Relaxed structures: Y2CoNi3Ge4

In Y2CoNi3Ge4, a fraction x of the Ge atoms was replaced by Si. Every composition used one cell of 20 atoms with 8 of these sites, and the atoms and the lattice relaxed.

Y2CoNi3Ge4 (P-4m2), spin-polarized, relaxed in r2SCAN (VASP):
{"group": "P-4m2", "cell": {"a": 4.045, "c": 9.621}, "sites": [["Co", "1a", 0, 0, 0], ["Ge", "1c", 0.5, 0.5, 0.5], ["Ge", "1d", 0, 0, 0.5], ["Ge", "2g", 0, 0.5, 0.1291], ["Ni", "1b", 0.5, 0.5, 0], ["Ni", "2g", 0, 0.5, 0.3733], ["Y", "2g", 0, 0.5, 0.7521]]}

Y2CoNi3Ge4 (P-4m2), spin-polarized, relaxed in PBEsol (VASP):
{"group": "P-4m2", "cell": {"a": 4.002, "c": 9.625}, "sites": [["Co", "1a", 0, 0, 0], ["Ge", "1c", 0.5, 0.5, 0.5], ["Ge", "1d", 0, 0, 0.5], ["Ge", "2g", 0, 0.5, 0.13], ["Ni", "1b", 0.5, 0.5, 0], ["Ni", "2g", 0, 0.5, 0.3714], ["Y", "2g", 0, 0.5, 0.7503]]}

Y4Co2Ni6SiGe7 (I-42m), spin-polarized, relaxed in PBEsol (VASP):
{"group": "I-42m", "cell": {"a": 5.634, "c": 19.236}, "sites": [["Co", "4d", 0, 0.5, 0.25], ["Ge", "2b", 0, 0, 0.5], ["Ge", "4c", 0, 0.5, 0], ["Ge", "8i", 0.2496, 0.2496, 0.8156], ["Ni", "4e", 0, 0, 0.2503], ["Ni", "8i", 0.2447, 0.2447, 0.9368], ["Si", "2a", 0, 0, 0], ["Y", "8i", 0.2497, 0.2497, 0.1244]]}

Y2CoNi3Si2Ge2 (I212121), spin-polarized, relaxed in PBEsol (VASP):
{"group": "I2_12_12_1", "cell": {"a": 5.571, "b": 5.58, "c": 19.104}, "sites": [["Co", "4b", 0.25, 0.4925, 0.5], ["Ge", "4a", 0.2453, 0.5, 0.25], ["Ge", "4c", 0, 0.25, 0.9343], ["Ni", "4b", 0.25, 0.0077, 0.5], ["Ni", "4c", 0, 0.25, 0.3164], ["Ni", "4c", 0, 0.25, 0.8119], ["Si", "4a", 0.2465, 0, 0.25], ["Si", "4c", 0, 0.25, 0.4357], ["Y", "4c", 0, 0.25, 0.125], ["Y", "4c", 0, 0.25, 0.6257]]}

Y2CoNi3Si3Ge (P-4m2), spin-polarized, relaxed in r2SCAN (VASP):
{"group": "P-4m2", "cell": {"a": 3.964, "c": 9.491}, "sites": [["Co", "1a", 0, 0, 0], ["Ge", "1d", 0, 0, 0.5], ["Ni", "1b", 0.5, 0.5, 0], ["Ni", "2g", 0, 0.5, 0.3693], ["Si", "1c", 0.5, 0.5, 0.5], ["Si", "2g", 0, 0.5, 0.1255], ["Y", "2g", 0, 0.5, 0.7525]]}

Y2CoNi3Si3Ge (P-4m2), spin-polarized, relaxed in PBEsol (VASP):
{"group": "P-4m2", "cell": {"a": 3.918, "c": 9.512}, "sites": [["Co", "1a", 0, 0, 0], ["Ge", "1d", 0, 0, 0.5], ["Ni", "1b", 0.5, 0.5, 0], ["Ni", "2g", 0, 0.5, 0.3678], ["Si", "1c", 0.5, 0.5, 0.5], ["Si", "2g", 0, 0.5, 0.1274], ["Y", "2g", 0, 0.5, 0.7511]]}

Y2CoNi3Si4 (P-4m2), spin-polarized, relaxed in r2SCAN (VASP):
{"group": "P-4m2", "cell": {"a": 3.932, "c": 9.475}, "sites": [["Co", "1a", 0, 0, 0], ["Ni", "1b", 0.5, 0.5, 0], ["Ni", "2g", 0, 0.5, 0.3733], ["Si", "1c", 0.5, 0.5, 0.5], ["Si", "1d", 0, 0, 0.5], ["Si", "2g", 0, 0.5, 0.1272], ["Y", "2g", 0, 0.5, 0.7497]]}
